Computed properties of La2PdCuSb4 (P-4m2)

The starting structure is that of LaCuSb2 (P4/nmm), with half of the Cu replaced by Pd in one ordered arrangement.

PBEsol: plane-wave DFT (VASP), gave the structure
PET-MAD-S 1.6: machine-learned potential, relaxed for itself

Computing times, on virtual CPUs of a shared server
Method | k-points | One run
PBEsol (VASP) | 9×9×4 | 4.9 min on 2 CPUs
PET-MAD-S 1.6 | n/a | under 1 s on 1 CPU
One run is the wall time to compute the 8-atom cell from scratch, at fixed geometry with those k-points, plus any analysis of its bands, orbitals and charges, which differs between methods.

The density of states is a broadened average over interpolated bands, and can be 20% or more from the value at the Fermi level itself. The k-mesh alone can make changes of about 3% in the density of states, so its trend here is hardly resolved.

The crystal is tetragonal (P-4m2). Its primitive cell in POSCAR format:
La2PdCuSb4
1.0
3.1224 0 3.1224
3.1224 0 -3.1224
0 10.0117 0
Cu Pd Sb La
1 1 4 2
Direct
0 0 0.5
0.5 0.5 0.5
0.5 0.5 0
0 0 0
0 0.5 0.3511
0.5 0 0.6489
0 0.5 0.7453
0.5 0 0.2547

Method | Formation energy (eV/atom) | Volume per atom (Å³) | Bulk modulus (GPa) | Density of states at E_F (states/eV per atom)
PBEsol | −0.838 | 24.40 | n/a | 0.44
PET-MAD-S 1.6 | −0.902 | 25.30 | 64 | n/a

It has no band gap in PBEsol.

At 0 K, PET-MAD-S 1.6 finds no imaginary vibration in a supercell of 32 atoms.